Relaxed structures: LaYO3

The amount of Zr in LaYO3 was varied, by putting it in place of one Y atom in cells of 30 and 20 atoms. In each cell the atoms and the lattice relaxed.

Zr substituting for Y in LaYO3 (P3m1), 16.7% Zr, spin-polarized, relaxed in PBEsol (Quantum ESPRESSO):
{"group": "P31m", "cell": {"a": 6.529, "c": 11.881}, "sites": [["La", "3c", 0, 0.325, 0.1124], ["La", "3c", 0, 0.3355, 0.6145], ["O", "1a", 0, 0, 0.1929], ["O", "1a", 0, 0, 0.6818], ["O", "2b", "1/3", "2/3", 0.181], ["O", "2b", "1/3", "2/3", 0.6898], ["O", "3c", 0, 0.3061, 0.8338], ["O", "3c", 0, 0.3341, 0.3357], ["O", "3c", 0, 0.628, 0.989], ["O", "3c", 0, 0.6652, 0.5031], ["Y", "1a", 0, 0, 0.3733], ["Y", "2b", "1/3", "2/3", 0.3667], ["Y", "2b", "1/3", "2/3", 0.8753], ["Zr", "1a", 0, 0, 0.8607]]}

Zr substituting for Y in LaYO3 (P3m1), 25% Zr, spin-polarized, relaxed in PBEsol (Quantum ESPRESSO):
20
Lattice="-3.6417 0.0645 -6.0102 3.6417 0.0645 -6.0102 -3.6417 -6.6718 0.0711" pbc="T T T"
O -0.054 -0.047 -11.919
O -1.821 -0.967 -9.793
O -1.821 -5.352 -8.216
O 0.01 -2.311 -8.239
La 1.821 -1.005 -7.451
La -1.821 -1.011 -7.396
La -3.699 -4.333 -7.062
La 0.057 -4.333 -7.062
O -1.821 -3.044 -5.887
O 1.821 -2.837 -5.946
O 0.054 -0.112 -5.909
Y -1.821 -5.649 -4.363
O -3.775 -4.494 -4.385
O 0.133 -4.494 -4.385
Y -3.682 -2.181 -4.44
Y 0.04 -2.181 -4.44
Zr -5.463 -5.647 -4.301
O -1.821 -0.955 -3.917
O -1.821 -5.428 -2.224
O -0.01 -2.375 -2.229
